Crystal record: LaTaN2O (P4mm)

The starting structure is a calculated one from the Open Quantum Materials Database.

HSE06: hybrid DFT (our DFT code), gave the structure
r2SCAN: meta-GGA DFT (our DFT code), relaxed for itself
RPA@r2SCAN: random-phase approximation (VASP), at the HSE06 geometry

Computing times, on virtual CPUs of a shared AMD EPYC server
Method | k-points | One run
HSE06 (our DFT code) | 6×6×6 | 53 s on 1 CPU
HSE06 (VASP) | 4×4×4 | not given
r2SCAN (our DFT code) | 6×6×6 | 23 s on 1 CPU
rSCAN (Quantum ESPRESSO) | 6×6×6 | not given
HSE12 (VASP) | 4×4×3 | not given
RPA@r2SCAN (VASP) | n/a | not given
One run is the wall time to compute the 5-atom cell from scratch, at fixed geometry with those k-points, plus any analysis of its bands, orbitals and charges, which differs between methods. Semilocal runs correct the energies, forces and stresses of HSE06 (VASP) for a coarse k-mesh, and a single run's time leaves them out. The RPA's time for a cell covers about twenty starts of its program, on the primitive cell and several k-meshes, which count as one run.

A machine-learned potential finds that this structure, once disturbed, distorts and gains at least 29 meV per atom. The RPA's numerical error is about 5 meV per atom in a crystal with a clear gap and 15 in one without, or at times three times that, so it doesn't resolve smaller differences.

The crystal is tetragonal (P4mm). Its primitive cell in POSCAR format:
LaTaN2O
1.0
4.0521 0 0
0 4.0521 0
0 0 4.1214
N O La Ta
2 1 1 1
Direct
0.5 0 0.3655
0 0.5 0.3655
0.5 0.5 0.8976
0 0 0.0051
0.5 0.5 0.4374

Band gap (eV): HSE06 gives 1.49, r2SCAN gives 0.97
Formation energy (eV/atom): HSE06 gives −2.012, r2SCAN gives −2.173, RPA@r2SCAN gives −2.004
Volume per atom (Å³): HSE06 gives 13.53, r2SCAN gives 13.60
Harmonic-mean electron mass (m_e): r2SCAN gives 0.221

In HSE06 the gap is indirect; the valence edge is mainly N p; the conduction edge is mainly Ta d. Local-orbital WC in the program SIESTA disagrees on the band gap, giving 0.43 eV. LDA in the program VASP disagrees on the band gap, giving 0.59 eV.

A sample of this composition has been made, with a cell that fits Imma (Porter et al., 2014).

At 0 K, LDA in the program VASP finds no imaginary vibration at the zone centre, though the machine-learned potential SevenNet-l3i5+D3(BJ) finds it unstable, with imaginary vibration in a supercell of 40 atoms (down to 160i cm⁻¹).